Relaxed structures: W3MoS7Se

In W3MoS7Se, one S atom in 28 (site 6 of 7) was replaced by P, Cl or Br. All runs used one cell of 48 atoms, in which the atoms and the lattice relaxed.

P substituting for S (site 6 of 7) in W3MoS7Se (Pm), 1 in 28, relaxed in r2SCAN+rVV10:
48
Lattice="5.5325 -6.3912 0.0029 5.5325 6.3912 0.0029 -5.5265 0 12.454" pbc="T T T"
S 3.701 -3.193 1.585
S 0.92 -1.598 1.585
S 6.45 -1.598 1.585
S 3.701 -0.002 1.585
S 9.232 0 1.59
S 0.92 1.598 1.584
S 6.453 1.598 1.587
S 3.7 3.196 1.587
W 4.62 -4.792 3.138
Mo 1.843 -3.196 3.133
W 4.62 -1.598 3.138
Mo 1.843 0 3.133
Mo 7.374 -0.001 3.135
W 4.62 1.597 3.138
Mo 1.842 3.197 3.133
W 4.62 4.793 3.139
S 3.694 -3.196 4.686
S 0.924 -1.598 4.686
S 6.455 -1.598 4.689
S -1.839 0.001 4.682
S 3.694 0 4.686
S 0.923 1.599 4.685
S 6.455 1.597 4.688
S 3.694 3.195 4.685
S -0.919 -1.598 7.731
S 4.609 -1.598 7.737
S -0.914 1.599 7.736
S 4.619 1.597 7.739
S 1.847 -3.207 7.767
S 1.847 0.011 7.767
S 7.376 -0.009 7.773
S 1.844 3.205 7.77
W 0.911 -4.803 9.293
W 3.704 -3.198 9.288
W 0.906 -1.598 9.293
W -1.822 -0.009 9.296
W 3.704 0.002 9.288
W 0.911 1.607 9.293
W 3.711 3.205 9.299
W 0.901 4.793 9.296
S 4.602 -1.598 10.84
S -0.922 1.598 10.837
S 4.611 1.598 10.839
P -0.918 -1.598 10.883
Se 1.843 -3.197 11
Se -3.682 -0.006 11.002
Se 1.843 0.001 11
Se 1.85 3.201 11.005

P substituting for S (site 6 of 7) in W3MoS7Se (Pm), 1 in 28, relaxed in rVV10:
48
Lattice="5.6089 -6.4797 -0.0001 5.6089 6.4797 -0.0001 -5.6097 0 12.4831" pbc="T T T"
S 3.749 -3.237 1.571
S 0.93 -1.62 1.574
S 6.535 -1.62 1.57
S 3.749 -0.003 1.571
S 9.356 0 1.572
S 0.93 1.62 1.572
S 6.539 1.62 1.572
S 3.747 3.24 1.572
W 4.681 -4.859 3.144
Mo 1.866 -3.24 3.142
W 4.681 -1.62 3.145
Mo 1.866 0 3.142
Mo 7.473 -0.001 3.141
W 4.681 1.619 3.144
Mo 1.864 3.241 3.141
W 4.681 4.86 3.146
S 3.742 -3.24 4.715
S 0.934 -1.62 4.715
S 6.543 -1.62 4.716
S -1.867 0.001 4.713
S 3.742 0 4.715
S 0.934 1.621 4.715
S 6.543 1.619 4.715
S 3.742 3.239 4.713
S -0.937 -1.62 7.722
S 4.667 -1.62 7.726
S -0.932 1.62 7.729
S 4.677 1.62 7.729
S 1.868 -3.251 7.761
S 1.868 0.012 7.761
S 7.475 -0.009 7.764
S 1.866 3.249 7.764
W 0.92 -4.869 9.306
W 3.752 -3.242 9.3
W 0.912 -1.62 9.308
W -1.849 -0.011 9.312
W 3.752 0.002 9.3
W 0.92 1.63 9.306
W 3.76 3.251 9.312
W 0.908 4.86 9.31
P -0.934 -1.62 10.921
S 4.662 -1.62 10.874
S -0.938 1.62 10.874
S 4.671 1.62 10.874
Se 1.866 -3.242 11.047
Se 1.866 0.002 11.047
Se -3.737 -0.006 11.053
Se 1.872 3.246 11.053

Cl substituting for S (site 6 of 7) in W3MoS7Se (Pm), 1 in 28, relaxed in r2SCAN+rVV10:
48
Lattice="5.5116 -6.3674 0.0036 5.5116 6.3674 0.0036 -5.5028 0 12.5496" pbc="T T T"
S 3.684 -3.184 1.603
S 0.917 -1.592 1.597
S 6.427 -1.592 1.602
S 3.684 0 1.603
S 9.195 0 1.605
S 0.915 1.593 1.598
S 6.426 1.591 1.601
S 3.684 3.183 1.602
W 4.601 -4.776 3.16
Mo 1.834 -3.184 3.155
W 4.601 -1.592 3.161
Mo 1.834 0 3.155
Mo 7.346 0.001 3.159
W 4.601 1.592 3.16
Mo 1.834 3.183 3.155
W 4.601 4.776 3.159
S 3.678 -3.184 4.714
S 0.916 -1.592 4.714
S 6.43 -1.592 4.719
S -1.833 0 4.71
S 3.678 0 4.714
S 0.916 1.591 4.715
S 6.428 1.593 4.719
S 3.679 3.184 4.713
S 1.85 -3.168 7.819
S -0.915 -1.592 7.829
S 4.606 -1.592 7.799
S 1.85 -0.016 7.819
S 7.364 0.018 7.827
S -0.925 1.59 7.785
S 4.586 1.594 7.789
S 1.853 3.166 7.823
W 0.899 -4.757 9.363
W 3.696 -3.186 9.368
W 0.931 -1.592 9.365
W -1.824 0.026 9.359
W 3.696 0.002 9.368
W 0.899 1.573 9.363
W 3.688 3.157 9.363
W 0.928 4.776 9.36
S 4.611 -1.592 10.92
S -0.915 1.598 10.931
S 4.597 1.586 10.935
Cl -0.917 -1.592 11.029
Se 1.851 -3.183 11.096
Se -3.68 0.013 11.082
Se 1.851 -0.001 11.096
Se 1.832 3.171 11.085

Cl substituting for S (site 6 of 7) in W3MoS7Se (Pm), 1 in 28, relaxed in rVV10:
48
Lattice="5.5875 -6.4556 0.0036 5.5875 6.4556 0.0036 -5.5787 0 12.5643" pbc="T T T"
S 3.733 -3.228 1.587
S 0.927 -1.614 1.581
S 6.514 -1.614 1.586
S 3.733 0 1.587
S 9.32 0 1.589
S 0.926 1.615 1.583
S 6.513 1.613 1.587
S 3.732 3.228 1.586
W 4.662 -4.842 3.166
Mo 1.857 -3.227 3.161
W 4.663 -1.614 3.167
Mo 1.857 -0.001 3.161
Mo 7.444 0 3.165
W 4.662 1.614 3.166
Mo 1.857 3.228 3.161
W 4.663 4.842 3.164
S 3.726 -3.228 4.741
S 0.927 -1.614 4.742
S 6.517 -1.614 4.746
S -1.86 -0.001 4.737
S 3.726 0 4.741
S 0.928 1.613 4.741
S 6.515 1.615 4.745
S 3.727 3.229 4.74
S 1.878 -3.212 7.803
S -0.927 -1.614 7.815
S 4.671 -1.614 7.782
S 1.878 -0.016 7.803
S 7.467 0.018 7.811
S -0.937 1.612 7.769
S 4.65 1.616 7.773
S 1.88 3.21 7.808
W 0.913 -4.822 9.369
W 3.75 -3.228 9.374
W 0.946 -1.614 9.37
W -1.848 0.026 9.365
W 3.75 0 9.374
W 0.913 1.594 9.369
W 3.74 3.202 9.369
W 0.943 4.842 9.365
S 4.677 -1.614 10.95
S -0.926 1.62 10.959
S 4.661 1.608 10.963
Se 1.879 -3.227 11.137
Cl -0.928 -1.614 11.074
Se -3.729 0.013 11.123
Se 1.879 -0.001 11.137
Se 1.859 3.215 11.127

Br substituting for S (site 6 of 7) in W3MoS7Se (Pm), 1 in 28, relaxed in r2SCAN+rVV10:
48
Lattice="5.5198 -6.3753 0.0008 5.5198 6.3753 0.0008 -5.5177 0 12.5821" pbc="T T T"
S 3.685 -3.191 1.619
S 0.915 -1.594 1.611
S 6.437 -1.594 1.615
S 3.685 0.003 1.619
S 9.207 0.001 1.615
S 0.913 1.595 1.612
S 6.433 1.593 1.613
S 3.687 3.187 1.614
W 4.606 -4.783 3.172
Mo 1.834 -3.187 3.169
W 4.607 -1.594 3.172
Mo 1.834 0 3.169
Mo 7.355 0.001 3.169
W 4.606 1.595 3.172
Mo 1.835 3.187 3.169
W 4.605 4.781 3.169
S 3.682 -3.188 4.724
S 0.915 -1.594 4.727
S 6.438 -1.594 4.728
S -1.837 -0.001 4.723
S 3.682 0 4.724
S 0.916 1.593 4.728
S 6.436 1.595 4.728
S 3.683 3.189 4.724
S 1.846 -3.171 7.826
S 4.612 -1.594 7.798
S 1.846 -0.016 7.826
S 7.368 0.018 7.833
S -0.931 1.588 7.792
S 4.588 1.6 7.793
S 1.849 3.17 7.832
S -0.922 -1.594 7.867
W 0.894 -4.761 9.369
W 3.7 -3.189 9.366
W 0.942 -1.594 9.381
W -1.839 0.037 9.376
W 3.7 0.001 9.366
W 0.894 1.573 9.369
W 3.68 3.151 9.377
W 0.924 4.781 9.366
S 4.613 -1.594 10.919
S -0.921 1.612 10.937
S 4.599 1.576 10.937
Se 1.867 -3.194 11.1
Se -3.706 0.019 11.091
Se 1.867 0.007 11.1
Se 1.814 3.169 11.091
Br -0.92 -1.594 11.214

Br substituting for S (site 6 of 7) in W3MoS7Se (Pm), 1 in 28, relaxed in rVV10:
48
Lattice="5.596 -6.4634 0.0029 5.596 6.4634 0.0029 -5.589 0 12.5935" pbc="T T T"
S 3.733 -3.235 1.604
S 0.924 -1.616 1.594
S 6.524 -1.616 1.602
S 3.733 0.003 1.604
S 9.331 0 1.602
S 0.923 1.617 1.595
S 6.519 1.615 1.598
S 3.735 3.231 1.599
W 4.667 -4.849 3.179
Mo 1.855 -3.231 3.174
W 4.668 -1.616 3.179
Mo 1.855 -0.001 3.174
Mo 7.453 0.002 3.177
W 4.667 1.617 3.179
Mo 1.857 3.23 3.174
W 4.666 4.848 3.176
S -1.866 -0.001 4.749
S 3.729 -3.232 4.751
S 0.924 -1.616 4.752
S 6.524 -1.616 4.756
S 3.729 0 4.751
S 0.926 1.615 4.754
S 6.522 1.617 4.757
S 3.73 3.233 4.751
S 1.881 -3.215 7.811
S 4.684 -1.616 7.783
S 1.881 -0.017 7.811
S 7.478 0.018 7.819
S -0.936 1.61 7.775
S 4.66 1.622 7.778
S 1.882 3.213 7.816
S -0.927 -1.616 7.852
W 0.914 -4.826 9.375
W 3.761 -3.232 9.373
W 0.963 -1.616 9.388
W -1.857 0.038 9.381
W 3.761 0 9.373
W 0.914 1.594 9.375
W 3.739 3.194 9.383
W 0.944 4.848 9.371
S 4.686 -1.616 10.95
S -0.926 1.633 10.964
S 4.67 1.599 10.967
Se 1.901 -3.238 11.141
Se -3.749 0.019 11.13
Se 1.901 0.007 11.141
Se 1.847 3.212 11.133
Br -0.924 -1.616 11.263
